Relaxed structures: IrCu2Al3

One point defect at a time was put into IrCu2Al3: Ir-on-Cu antisite; Al-on-Ir antisite; N interstitial. The perfect cell has 24 atoms. Its lattice was held, and the atoms relaxed.

IrCu2Al3 (P4/mmm), relaxed in r2SCAN+SOC:
{"group": "P4/mmm", "cell": {"a": 3.002, "c": 8.717}, "sites": [["Al", "1a", 0, 0, 0], ["Al", "2g", 0, 0, 0.3296], ["Cu", "2h", 0.5, 0.5, 0.1628], ["Ir", "1d", 0.5, 0.5, 0.5]]}

A neutral Ir-on-Cu antisite in IrCu2Al3 (P4/mmm), 24-atom cell, relaxed in r2SCAN:
{"group": "I4mm", "cell": {"a": 6.001, "c": 17.451}, "sites": [["Al", "8c", 0.2471, 0.2471, 0.7498], ["Al", "8c", 0.2471, 0.2471, 0.0852], ["Al", "8c", 0.2491, 0.2491, 0.4149], ["Cu", "2a", 0, 0, 0.1696], ["Cu", "2a", 0, 0, 0.6659], ["Cu", "2a", 0, 0, 0.8324], ["Cu", "4b", 0, 0.5, 0.167], ["Cu", "4b", 0, 0.5, 0.3319], ["Ir", "2a", 0, 0, 0.3319], ["Ir", "2a", 0, 0, 0.503], ["Ir", "2a", 0, 0, 0.9982], ["Ir", "4b", 0, 0.5, 0.0007]]}

A neutral Ir-on-Cu antisite in IrCu2Al3 (P4/mmm), 24-atom cell, relaxed in PBEsol:
{"group": "I4mm", "cell": {"a": 6.013, "c": 17.336}, "sites": [["Al", "8c", 0.247, 0.247, 0.7497], ["Al", "8c", 0.2473, 0.2473, 0.0854], ["Al", "8c", 0.249, 0.249, 0.4149], ["Cu", "2a", 0, 0, 0.1695], ["Cu", "2a", 0, 0, 0.6657], ["Cu", "2a", 0, 0, 0.8326], ["Cu", "4b", 0, 0.5, 0.1669], ["Cu", "4b", 0, 0.5, 0.3321], ["Ir", "2a", 0, 0, 0.3316], ["Ir", "2a", 0, 0, 0.503], ["Ir", "2a", 0, 0, 0.9984], ["Ir", "4b", 0, 0.5, 0.0007]]}

A neutral Ir-on-Cu antisite in IrCu2Al3 (P4/mmm), 24-atom cell, relaxed in r2SCAN+SOC:
{"group": "I4mm", "cell": {"a": 6.003, "c": 17.434}, "sites": [["Al", "8c", 0.2471, 0.2471, 0.0853], ["Al", "8c", 0.2472, 0.2472, 0.7498], ["Al", "8c", 0.249, 0.249, 0.4149], ["Cu", "2a", 0, 0, 0.1696], ["Cu", "2a", 0, 0, 0.6659], ["Cu", "2a", 0, 0, 0.8324], ["Cu", "4b", 0, 0.5, 0.1669], ["Cu", "4b", 0, 0.5, 0.332], ["Ir", "2a", 0, 0, 0.332], ["Ir", "2a", 0, 0, 0.503], ["Ir", "2a", 0, 0, 0.9982], ["Ir", "4b", 0, 0.5, 0.0008]]}

A neutral Al-on-Ir antisite in IrCu2Al3 (P4/mmm), 24-atom cell, relaxed in r2SCAN:
{"group": "I4/mmm", "cell": {"a": 6.001, "c": 17.451}, "sites": [["Al", "2b", 0, 0, 0.5], ["Al", "8f", 0.25, 0.25, 0.25], ["Al", "16m", 0.2447, 0.2447, 0.0872], ["Cu", "4e", 0, 0, 0.1734], ["Cu", "4e", 0, 0, 0.3333], ["Cu", "8g", 0, 0.5, 0.1692], ["Ir", "2a", 0, 0, 0], ["Ir", "4c", 0, 0.5, 0]]}

A neutral Al-on-Ir antisite in IrCu2Al3 (P4/mmm), 24-atom cell, relaxed in PBEsol:
{"group": "I4/mmm", "cell": {"a": 6.013, "c": 17.336}, "sites": [["Al", "2b", 0, 0, 0.5], ["Al", "8f", 0.25, 0.25, 0.25], ["Al", "16m", 0.2445, 0.2445, 0.0874], ["Cu", "4e", 0, 0, 0.1735], ["Cu", "4e", 0, 0, 0.3332], ["Cu", "8g", 0, 0.5, 0.1692], ["Ir", "2a", 0, 0, 0], ["Ir", "4c", 0, 0.5, 0]]}

A neutral Al-on-Ir antisite in IrCu2Al3 (P4/mmm), 24-atom cell, relaxed in r2SCAN+SOC:
{"group": "I4/mmm", "cell": {"a": 6.003, "c": 17.434}, "sites": [["Al", "2b", 0, 0, 0.5], ["Al", "8f", 0.25, 0.25, 0.25], ["Al", "16m", 0.2447, 0.2447, 0.0872], ["Cu", "4e", 0, 0, 0.1733], ["Cu", "4e", 0, 0, 0.3333], ["Cu", "8g", 0, 0.5, 0.1692], ["Ir", "2a", 0, 0, 0], ["Ir", "4c", 0, 0.5, 0]]}

A neutral N interstitial in IrCu2Al3 (P4/mmm), 24-atom cell, relaxed in r2SCAN:
25
Lattice="0 6.0012 0 -6.0012 0 0 3.0006 3.0006 8.7256" pbc="T T T"
Al -2.941 0.117 0.088
Al -5.941 2.936 0.1
Cu -4.383 1.509 1.423
Cu -1.498 1.509 1.423
Cu -4.51 4.49 1.52
Cu -1.372 4.49 1.52
Al 0.06 2.915 2.882
Al -2.941 2.983 2.858
Al -2.941 5.951 2.858
Al 0.06 6.015 2.875
Ir -4.462 4.43 4.337
Ir -1.42 4.43 4.337
Ir -4.426 7.452 4.333
Ir -1.455 7.452 4.333
Al -2.941 5.854 5.718
Al 0.06 5.991 5.799
Al 0.06 2.916 5.909
Al -2.941 3.043 5.864
Cu -1.772 7.303 7.182
Cu 1.892 7.303 7.182
Cu -1.366 4.649 7.314
Cu 1.486 4.649 7.314
N 0.06 7.854 7.497
Al -2.941 3.061 8.687
Al 0.06 6.222 8.659

A neutral N interstitial in IrCu2Al3 (P4/mmm), 24-atom cell, relaxed in PBEsol:
25
Lattice="0 6.0131 0 -6.0131 0 0 3.0066 3.0066 8.6681" pbc="T T T"
Al -2.946 0.098 0.079
Al -5.953 2.908 0.093
Cu -4.377 1.502 1.419
Cu -1.516 1.502 1.419
Cu -4.548 4.503 1.502
Cu -1.345 4.503 1.502
Al -2.946 3.01 2.834
Al -2.946 5.949 2.836
Al 0.06 2.919 2.861
Al 0.06 6.036 2.857
Ir -4.476 4.448 4.312
Ir -1.416 4.448 4.312
Ir -4.427 7.474 4.297
Ir -1.466 7.474 4.297
Al -2.946 5.864 5.692
Al -2.946 3.054 5.827
Al 0.06 6.043 5.773
Al 0.06 2.932 5.858
Cu -1.781 7.321 7.15
Cu 1.901 7.321 7.15
Cu -1.337 4.651 7.261
Cu 1.458 4.651 7.261
N 0.06 7.837 7.428
Al -2.946 3.08 8.624
Al 0.06 6.225 8.628

A neutral N interstitial in IrCu2Al3 (P4/mmm), 24-atom cell, relaxed in r2SCAN+SOC:
25
Lattice="0 6.0032 0 -6.0032 0 0 3.0016 3.0016 8.7171" pbc="T T T"
Al -2.942 0.115 0.086
Al -5.943 2.933 0.099
Cu -4.384 1.507 1.423
Cu -1.5 1.507 1.423
Cu -4.515 4.493 1.518
Cu -1.369 4.493 1.518
Al 0.06 2.916 2.879
Al -2.942 2.987 2.853
Al -2.942 5.951 2.855
Al 0.06 6.018 2.873
Ir -4.464 4.433 4.334
Ir -1.419 4.433 4.334
Ir -4.426 7.457 4.328
Ir -1.457 7.457 4.328
Al -2.942 5.856 5.714
Al 0.06 5.998 5.794
Al 0.06 2.917 5.904
Al -2.942 3.045 5.859
Cu -1.774 7.306 7.176
Cu 1.894 7.306 7.176
Cu -1.362 4.649 7.306
Cu 1.482 4.649 7.306
N 0.06 7.85 7.489
Al -2.942 3.063 8.678
Al 0.06 6.223 8.653
